Crystal record: ScGaSb2 (R-3m)

ScGaSb2 was modelled from ScGaN2 (R-3m; itself made from ScN by substitution) by replacing N by Sb.

ABINIT relaxed the cell in PBEsol, with PseudoDojo v0.4.1 norm-conserving pseudopotentials, a 42 Ha cutoff and 0.1 eV Gaussian smearing. That geometry also served for r2SCAN+rVV10 (VASP). A copy was also relaxed with the machine-learned potential PET-MAD-S 1.6 and optB88-vdW (VASP).

Computing times, on virtual CPUs of a shared server
Method | k-points | One run
PBEsol (ABINIT) | 11×11×11 | 7.1 min on 16 CPUs
optB88-vdW (VASP) | 11×11×11 | not given
r2SCAN+rVV10 (VASP) | 11×11×11 | not given
HSE06 (VASP) | 6×6×6 | not given
PET-MAD-S 1.6 | n/a | under 1 s on 1 CPU
One run is the wall time to compute the 4-atom cell from scratch, at fixed geometry with those k-points, plus any analysis of its bands, orbitals and charges, which differs between methods.

The density of states is a broadened average over interpolated bands, and can be 20% or more from the value at the Fermi level itself. The Fermi velocity is from interpolated bands, which at times puts it 10 to 20% too low.

data_ScGaSb2
_symmetry_space_group_name_H-M 'R-3m'
_symmetry_Int_Tables_number 166
_cell_length_a 3.882
_cell_length_b 3.882
_cell_length_c 22.021
_cell_angle_alpha 90
_cell_angle_beta 90
_cell_angle_gamma 120
loop_
_atom_site_label
_atom_site_fract_x
_atom_site_fract_y
_atom_site_fract_z
Sb1 0 0 0.2472
Sc1 0 0 0
Ga1 0 0 0.5

At 0 K, PET-MAD-S 1.6 finds no imaginary vibration in a supercell of 16 atoms.

Property | PBEsol | PET-MAD-S 1.6 | r2SCAN+rVV10 | optB88-vdW
Formation energy (eV/atom) | n/a | −0.365 | n/a | −0.320
Volume per atom (Å³) | 23.94 | 24.91 | n/a | 25.45
Bulk modulus (GPa) | n/a | 63 | n/a | n/a
Density of states at E_F (states/eV per atom) | 0.62 | n/a | 0.55 | 0.66
Mean Fermi velocity (10⁵ m/s) | 5.9 | n/a | 6.4 | 5.6

It has no band gap in PBEsol, and the states at the Fermi level are mainly Sc d and Sb p.